Relaxed structures: CuGeP2

In CuGeP2, every Cu atom was replaced by Li, Ag or Au. Each began in the structure of CuGeP2, and the atoms and the lattice relaxed within its symmetry.

CuGeP2 (I-42d), relaxed in vdW-DF3-opt2 (Quantum ESPRESSO):
{"group": "I-42d", "cell": {"a": 5.334, "c": 10.53}, "sites": [["Cu", "4a", 0, 0, 0], ["Ge", "4b", 0, 0, 0.5], ["P", "8d", 0.2326, 0.75, 0.125]]}

CuGeP2 (I-42d), relaxed in WC (GPAW):
{"group": "I-42d", "cell": {"a": 5.314, "c": 10.506}, "sites": [["Cu", "4a", 0, 0, 0], ["Ge", "4b", 0, 0, 0.5], ["P", "8d", 0.2325, 0.75, 0.125]]}

CuGeP2 (I-42d), relaxed in r2SCAN+SOC (our DFT code):
{"group": "I-42d", "cell": {"a": 5.323, "c": 10.491}, "sites": [["Cu", "4a", 0, 0, 0], ["Ge", "4b", 0, 0, 0.5], ["P", "8d", 0.2351, 0.75, 0.125]]}

CuGeP2 (I-42d), relaxed in HSE06 (our DFT code):
{"group": "I-42d", "cell": {"a": 5.365, "c": 10.42}, "sites": [["Cu", "4a", 0, 0, 0], ["Ge", "4b", 0, 0, 0.5], ["P", "8d", 0.2389, 0.75, 0.125]]}

LiGeP2 (I-42d), unstable to distortion according to a learned potential, relaxed in PBEsol (our DFT code):
{"group": "I-42d", "cell": {"a": 5.824, "c": 9.552}, "sites": [["Ge", "4b", 0, 0, 0.5], ["Li", "4a", 0, 0, 0], ["P", "8d", 0.2322, 0.75, 0.625]]}

LiGeP2 (I-42d), unstable to distortion according to a learned potential, relaxed in WC (GPAW):
{"group": "I-42d", "cell": {"a": 5.868, "c": 9.534}, "sites": [["Ge", "4b", 0, 0, 0.5], ["Li", "4a", 0, 0, 0], ["P", "8d", 0.2306, 0.75, 0.625]]}

LiGeP2 (I-42d), unstable to distortion according to a learned potential, relaxed in r2SCAN+SOC (our DFT code):
{"group": "I-42d", "cell": {"a": 5.812, "c": 9.8}, "sites": [["Ge", "4b", 0, 0, 0.5], ["Li", "4a", 0, 0, 0], ["P", "8d", 0.229, 0.75, 0.625]]}

LiGeP2 (I-42d), unstable to distortion according to a learned potential, relaxed in HSE06 (our DFT code):
{"group": "I-42d", "cell": {"a": 5.82, "c": 9.696}, "sites": [["Ge", "4b", 0, 0, 0.5], ["Li", "4a", 0, 0, 0], ["P", "8d", 0.2301, 0.75, 0.625]]}

AgGeP2 (I-42d), relaxed in PBEsol (our DFT code):
{"group": "I-42d", "cell": {"a": 5.606, "c": 10.558}, "sites": [["Ag", "4a", 0, 0, 0], ["Ge", "4b", 0, 0, 0.5], ["P", "8d", 0.2379, 0.75, 0.625]]}

AgGeP2 (I-42d), relaxed in WC (GPAW):
{"group": "I-42d", "cell": {"a": 5.619, "c": 10.582}, "sites": [["Ag", "4a", 0, 0, 0], ["Ge", "4b", 0, 0, 0.5], ["P", "8d", 0.2382, 0.75, 0.625]]}

AgGeP2 (I-42d), relaxed in r2SCAN+SOC (our DFT code):
{"group": "I-42d", "cell": {"a": 5.668, "c": 10.507}, "sites": [["Ag", "4a", 0, 0, 0], ["Ge", "4b", 0, 0, 0.5], ["P", "8d", 0.2328, 0.75, 0.625]]}

AgGeP2 (I-42d), relaxed in HSE06 (our DFT code):
{"group": "I-42d", "cell": {"a": 5.714, "c": 10.375}, "sites": [["Ag", "4a", 0, 0, 0], ["Ge", "4b", 0, 0, 0.5], ["P", "8d", 0.2305, 0.75, 0.625]]}

AuGeP2 (I-42d), relaxed in vdW-DF3-opt2 (Quantum ESPRESSO):
{"group": "I-42d", "cell": {"a": 5.591, "c": 10.767}, "sites": [["Au", "4a", 0, 0, 0], ["Ge", "4b", 0, 0, 0.5], ["P", "8d", 0.2433, 0.75, 0.625]]}

AuGeP2 (I-42d), relaxed in WC (GPAW):
{"group": "I-42d", "cell": {"a": 5.556, "c": 10.757}, "sites": [["Au", "4a", 0, 0, 0], ["Ge", "4b", 0, 0, 0.5], ["P", "8d", 0.244, 0.75, 0.625]]}

AuGeP2 (I-42d), relaxed in r2SCAN+SOC (our DFT code):
{"group": "I-42d", "cell": {"a": 5.551, "c": 10.708}, "sites": [["Au", "4a", 0, 0, 0], ["Ge", "4b", 0, 0, 0.5], ["P", "8d", 0.2434, 0.75, 0.625]]}

AuGeP2 (I-42d), relaxed in HSE06 (our DFT code):
{"group": "I-42d", "cell": {"a": 5.592, "c": 10.592}, "sites": [["Au", "4a", 0, 0, 0], ["Ge", "4b", 0, 0, 0.5], ["P", "8d", 0.2405, 0.75, 0.625]]}

AuGeP2 (I-42d), held on the lattice of CuGeP2, relaxed in r2SCAN (our DFT code):
{"group": "I-42d", "cell": {"a": 5.324, "c": 10.487}, "sites": [["Au", "4a", 0, 0, 0], ["Ge", "4b", 0, 0, 0.5], ["P", "8d", 0.2403, 0.75, 0.625]]}

AuGeP2 (I-42d), held on the lattice of CuGeP2, relaxed in PBEsol (our DFT code):
{"group": "I-42d", "cell": {"a": 5.294, "c": 10.484}, "sites": [["Au", "4a", 0, 0, 0], ["Ge", "4b", 0, 0, 0.5], ["P", "8d", 0.2422, 0.75, 0.625]]}

AuGeP2 (I-42d), held on the lattice of CuGeP2, relaxed in WC (GPAW):
{"group": "I-42d", "cell": {"a": 5.313, "c": 10.507}, "sites": [["Au", "4a", 0, 0, 0], ["Ge", "4b", 0, 0, 0.5], ["P", "8d", 0.2413, 0.75, 0.625]]}

AuGeP2 (I-42d), held on the lattice of CuGeP2, relaxed in r2SCAN+SOC (our DFT code):
{"group": "I-42d", "cell": {"a": 5.323, "c": 10.49}, "sites": [["Au", "4a", 0, 0, 0], ["Ge", "4b", 0, 0, 0.5], ["P", "8d", 0.2415, 0.75, 0.625]]}

AuGeP2 (I-42d), held on the lattice of CuGeP2, relaxed in HSE06 (our DFT code):
{"group": "I-42d", "cell": {"a": 5.366, "c": 10.418}, "sites": [["Au", "4a", 0, 0, 0], ["Ge", "4b", 0, 0, 0.5], ["P", "8d", 0.2399, 0.75, 0.625]]}
